Relaxed structures: Cr2FeGaN

In Cr2FeGaN, every Cr atom was replaced by V, Ni or Mo. Each began in the structure of Cr2FeGaN, and the atoms and the lattice relaxed within its symmetry.

Cr2FeGaN (P4/mmm), spin-polarized, relaxed in r2SCAN:
{"group": "P4/mmm", "cell": {"a": 3.976, "c": 3.748}, "sites": [["Cr", "2e", 0, 0.5, 0.5], ["Fe", "1a", 0, 0, 0], ["Ga", "1c", 0.5, 0.5, 0], ["N", "1b", 0, 0, 0.5]]}

Cr2FeGaN (P4/mmm), spin-polarized, relaxed in HSE06 (doubtful):
{"group": "P4/mmm", "cell": {"a": 4.13, "c": 3.901}, "sites": [["Cr", "2e", 0, 0.5, 0.5], ["Fe", "1a", 0, 0, 0], ["Ga", "1c", 0.5, 0.5, 0], ["N", "1b", 0, 0, 0.5]]}

V2FeGaN (P4/mmm), spin-polarized, relaxed in PBEsol:
{"group": "P4/mmm", "cell": {"a": 3.877, "c": 3.747}, "sites": [["Fe", "1a", 0, 0, 0], ["Ga", "1c", 0.5, 0.5, 0], ["N", "1b", 0, 0, 0.5], ["V", "2e", 0, 0.5, 0.5]]}

Ni2FeGaN (P4/mmm), spin-polarized, relaxed in PBEsol:
{"group": "P4/mmm", "cell": {"a": 3.738, "c": 3.722}, "sites": [["Fe", "1a", 0, 0, 0], ["Ga", "1c", 0.5, 0.5, 0], ["N", "1b", 0, 0, 0.5], ["Ni", "2e", 0, 0.5, 0.5]]}

Ni2FeGaN (P4/mmm), spin-polarized, relaxed in HSE06:
{"group": "P4/mmm", "cell": {"a": 3.778, "c": 3.809}, "sites": [["Fe", "1a", 0, 0, 0], ["Ga", "1c", 0.5, 0.5, 0], ["N", "1b", 0, 0, 0.5], ["Ni", "2e", 0, 0.5, 0.5]]}

Mo2FeGaN (P4/mmm), spin-polarized, unstable to distortion according to a learned potential, relaxed in r2SCAN:
{"group": "P4/mmm", "cell": {"a": 4.104, "c": 3.766}, "sites": [["Fe", "1a", 0, 0, 0], ["Ga", "1c", 0.5, 0.5, 0], ["Mo", "2e", 0, 0.5, 0.5], ["N", "1b", 0, 0, 0.5]]}

Mo2FeGaN (P4/mmm), spin-polarized, unstable to distortion according to a learned potential, relaxed in PBEsol:
{"group": "P4/mmm", "cell": {"a": 4.069, "c": 3.733}, "sites": [["Fe", "1a", 0, 0, 0], ["Ga", "1c", 0.5, 0.5, 0], ["Mo", "2e", 0, 0.5, 0.5], ["N", "1b", 0, 0, 0.5]]}

Mo2FeGaN (P4/mmm), held on the lattice of Cr2FeGaN, spin-polarized, relaxed in r2SCAN (doubtful: a control may not isolate what it is meant to, or may not be quite as described):
{"group": "P4/mmm", "cell": {"a": 3.965, "c": 3.872}, "sites": [["Fe", "1a", 0, 0, 0], ["Ga", "1c", 0.5, 0.5, 0], ["Mo", "2e", 0, 0.5, 0.5], ["N", "1b", 0, 0, 0.5]]}

Mo2FeGaN (P4/mmm), held on the lattice of Cr2FeGaN, spin-polarized, relaxed in PBEsol:
{"group": "P4/mmm", "cell": {"a": 3.763, "c": 3.732}, "sites": [["Fe", "1a", 0, 0, 0], ["Ga", "1c", 0.5, 0.5, 0], ["Mo", "2e", 0, 0.5, 0.5], ["N", "1b", 0, 0, 0.5]]}

Mo2FeGaN (P4/mmm), held on the lattice of Cr2FeGaN, spin-polarized, relaxed in HSE06:
{"group": "P4/mmm", "cell": {"a": 4.131, "c": 3.9}, "sites": [["Fe", "1a", 0, 0, 0], ["Ga", "1c", 0.5, 0.5, 0], ["Mo", "2e", 0, 0.5, 0.5], ["N", "1b", 0, 0, 0.5]]}
